Na4Tl2Fe3O6 (C2/c)

The starting structure is that of Na2MnO2 (C2/c), with Mn replaced by Fe, and the Na on one of its sites replaced by Tl.

Method
VASP relaxed the atoms and the lattice in PBE+U, with PBE PAW potentials (O, Na_pv, Fe_pv, Tl_d), a 520 eV cutoff, Gaussian smearing of 0.05 eV, U = 5.3 eV on Fe d and 3×3×4 k-points along the computed cell's own vectors. r2SCAN was run once at that geometry, with no U, from the same starting spins. The spins are collinear and spin–orbit coupling is left out, so no moment has an orbital part. An atom's moment is the part within a sphere round it, so the atoms' moments needn't add up to the cell's. In a test, such moments on V to Ni lay typically 0.2 to 0.4 μB from measured ordered moments. In a test, a search of spin orders like the one below ended with antiparallel spins for three in four known antiferromagnets, and with parallel ones for seven in eight ferromagnets.

Computing times, on virtual CPUs of a shared Intel Xeon server
Method | k-points | Work | Runs | Total CPU time
PBE+U (VASP) | 3×3×4 | 1 cell of 30 atoms, relaxed | 21 | 67 h
r2SCAN (VASP) | 3×3×4 | 1 cell of 30 atoms, fixed geometry | 1 | 3.4 h
A total includes any relaxation, mostly from another method's geometry, and further runs for band edges, spin states, other properties or references, whose cells and meshes can differ.

The PBE+U formation energy is against the pure elements, each relaxed by the same method but with no U on Fe. It includes the fitted corrections of Wang et al. (2021) that the Materials Project uses: −0.687 eV for each O and −2.256 eV for each Fe. In a test on known compounds, such values lay typically 0.05 eV per atom from measured enthalpies, and over 0.18 in one case of ten. It doesn't show whether the crystal is stable against other compounds.

Structure
The crystal is monoclinic (C2/c). Its 30-atom cell in POSCAR format:
Na4Tl2Fe3O6
1.0
6.2879 -6.7466 -0.1071
6.2879 6.7466 -0.1071
-3.0383 0 5.69
O Na Fe Tl
12 8 6 4
Direct
0.906 0.3102 0.5144
0.6898 0.094 0.9856
0.094 0.6898 0.4856
0.3102 0.906 0.0144
0.8011 0.8531 0.565
0.1469 0.1989 0.935
0.8531 0.8011 0.065
0.1989 0.1469 0.435
0.5139 0.3032 0.3815
0.6968 0.4861 0.1185
0.3032 0.5139 0.8815
0.4861 0.6968 0.6185
0.0791 0.9209 0.75
0.9209 0.0791 0.25
0.1476 0.8524 0.25
0.8524 0.1476 0.75
0.4578 0.3322 0.7412
0.5422 0.6678 0.2588
0.3322 0.4578 0.2412
0.6678 0.5422 0.7588
0.3197 0.6803 0.75
0.1451 0.2823 0.6937
0.7177 0.8549 0.8063
0.6803 0.3197 0.25
0.8549 0.7177 0.3063
0.2823 0.1451 0.1937
0.9872 0.4245 0.2156
0.5755 0.0128 0.2844
0.0128 0.5755 0.7844
0.4245 0.9872 0.7156

Spin moments in μB, in the same order of atoms:
PBE+U: −0.04 −0.04 0.04 0.04 0.00 0.00 0.00 0.00 −0.03 −0.03 0.03 0.03 0.00 0.00 0.00 0.00 0.00 0.00 0.00 0.00 3.69 −3.65 −3.65 −3.69 3.65 3.65 0.00 0.00 0.00 0.00
r2SCAN: −0.09 −0.09 0.09 0.09 0.00 0.00 0.00 0.00 −0.07 −0.07 0.07 0.07 0.00 0.00 0.00 0.00 0.00 0.00 0.00 0.00 3.55 −3.46 −3.46 −3.55 3.46 3.46 0.00 0.00 0.00 0.00

Results
Property | Method and value
Net spin moment of the 30-atom cell | PBE+U gives 0.00 μB, r2SCAN gives 0.00 μB
Formation energy | PBE+U gives −1.261 eV/atom
Volume | PBE+U gives 15.95 Å³ per atom

In PBE+U the state given has antiparallel spins that cancel, and a gap at the computed k-points. Its spins started with sizes of 5 μB on Fe. The crystal was first relaxed from a start with parallel spins, and two other patterns of signs were then tried at that geometry. The lower lay 33 meV per atom of Fe below the first state, so it was relaxed in its turn and is the one given. The first had parallel spins, with a net moment of 24.00 μB for this cell. An order that wasn't tried may lie lower. The relaxation kept the symmetry of the atoms and their starting spins. Any distortions of under 0.02 Å were then averaged out.